Relaxed structures: HfTiPtSe6

Biaxial strain was applied to HfTiPtSe6 in the (0001) plane. Positive strain is tensile. The atoms and the rest of the lattice relaxed, so that the only stress is the imposed one.

HfTiPtSe6 (P3m1), +1.5% biaxial strain in the (0001) plane, relaxed in PBE+D3(BJ) (GPAW):
{"group": "P3m1", "cell": {"a": 3.715, "c": 16.768}, "sites": [["Hf", "1a", 0, 0, 0.338], ["Pt", "1a", 0, 0, 0.6731], ["Se", "1b", "1/3", "2/3", 0.0756], ["Se", "1b", "1/3", "2/3", 0.4331], ["Se", "1b", "1/3", "2/3", 0.751], ["Se", "1c", "2/3", "1/3", 0.2433], ["Se", "1c", "2/3", "1/3", 0.5948], ["Se", "1c", "2/3", "1/3", 0.9016], ["Ti", "1a", 0, 0, 0.9895]]}

HfTiPtSe6 (P3m1), +3% biaxial strain in the (0001) plane, relaxed in PBE+D3(BJ) (GPAW):
{"group": "P3m1", "cell": {"a": 3.77, "c": 16.584}, "sites": [["Hf", "1a", 0, 0, 0.3385], ["Pt", "1a", 0, 0, 0.6734], ["Se", "1b", "1/3", "2/3", 0.0741], ["Se", "1b", "1/3", "2/3", 0.4333], ["Se", "1b", "1/3", "2/3", 0.7503], ["Se", "1c", "2/3", "1/3", 0.2443], ["Se", "1c", "2/3", "1/3", 0.5961], ["Se", "1c", "2/3", "1/3", 0.9012], ["Ti", "1a", 0, 0, 0.9888]]}

HfTiPtSe6 (P3m1), +4.5% biaxial strain in the (0001) plane, relaxed in PBE+D3(BJ) (GPAW):
{"group": "P3m1", "cell": {"a": 3.825, "c": 16.393}, "sites": [["Hf", "1a", 0, 0, 0.3391], ["Pt", "1a", 0, 0, 0.6736], ["Se", "1b", "1/3", "2/3", 0.0725], ["Se", "1b", "1/3", "2/3", 0.4334], ["Se", "1b", "1/3", "2/3", 0.7497], ["Se", "1c", "2/3", "1/3", 0.2453], ["Se", "1c", "2/3", "1/3", 0.5974], ["Se", "1c", "2/3", "1/3", 0.9007], ["Ti", "1a", 0, 0, 0.9882]]}

HfTiPtSe6 (P3m1), +4.5% biaxial strain in the (0001) plane, other dimensions held, relaxed in PBE+D3(BJ) (GPAW):
{"group": "P3m1", "cell": {"a": 3.825, "c": 16.947}, "sites": [["Hf", "1a", 0, 0, 0.339], ["Pt", "1a", 0, 0, 0.6746], ["Se", "1b", "1/3", "2/3", 0.0697], ["Se", "1b", "1/3", "2/3", 0.4306], ["Se", "1b", "1/3", "2/3", 0.7487], ["Se", "1c", "2/3", "1/3", 0.2478], ["Se", "1c", "2/3", "1/3", 0.6003], ["Se", "1c", "2/3", "1/3", 0.9023], ["Ti", "1a", 0, 0, 0.9871]]}
